Computed properties of Pb4GeTe5 (Immm)

This crystal was built from Pb4SnTe5 (Immm; itself made from PbTe by substitution) by replacing Sn by Ge.

Method
Our DFT code relaxed the cell in HSE06, with our DFT code's soft PAW datasets, plane waves to 420 eV, Gaussian smearing of 0.02 eV. A copy was also relaxed with r2SCAN (our DFT code) and the machine-learned potential PET-OMat-S.

Computing times, on virtual CPUs of a shared AMD EPYC server
Method | k-points | One run
HSE06 (our DFT code) | 6×6×6 | 54 s on 12 CPUs
r2SCAN (our DFT code) | 6×6×6 | 1.9 min on 1 CPU
r2SCAN+rVV10 (our DFT code) | 6×6×6 | 34 s on 2 CPUs
OFR2 (VASP) | 6×6×6 | not given
PET-OMat-S | n/a | under 1 s on 1 CPU
One run is the wall time to compute the 10-atom cell from scratch, at fixed geometry with those k-points, plus any analysis of its bands, orbitals and charges, which differs between methods.

A machine-learned potential finds that this structure, once disturbed, distorts and gains at least 10 meV per atom. Spin-orbit coupling is left out of the properties listed below, though the crystal holds Pb and Te.

Structure
{"space_group": "Immm (No. 71)", "abc_angstrom": [4.517, 6.422, 22.748], "angles": [90, 90, 90], "sites": [["Ge", "2b", 0.5, 0, 0], ["Te", "4i", 0, 0, 0.0897], ["Te", "4i", 0, 0, 0.2968], ["Te", "2c", 0, 0, 0.5], ["Pb", "4j", 0, 0.5, 0.0995], ["Pb", "4j", 0.5, 0, 0.1957]]}

Ge has 6 Te at 3.04 to 3.21 Å.

Properties
Property | HSE06 | r2SCAN | PET-OMat-S
Band gap (eV) | 0.94 | 0.73 | n/a
Formation energy (eV/atom) | −0.358 | −0.384 | −0.327
Volume per atom (Å³) | 33.00 | 33.27 | 33.85
Bulk modulus (GPa) | n/a | n/a | 39
Harmonic-mean electron mass (m_e) | n/a | 0.133 | n/a
Shear modulus (GPa) | n/a | n/a | 19

PBEsol in our DFT code disagrees on the band gap, giving 0.43 eV. The tight-binding model GFN1-xTB has no result, as it failed a test of convergence.

Stability
The polar vibrations of monochalcogenides of Ge, Sn or Pb are sensitive to the pseudopotential, the basis and, with a narrow gap or none, the k-mesh. Under one functional, two programs can differ on them by tens of cm⁻¹, and even on whether the cell is stable, so a difference between methods needn't come from the functional. At 0 K, PBEsol in our DFT code finds it unstable, with imaginary vibration at the zone centre (down to 89i cm⁻¹).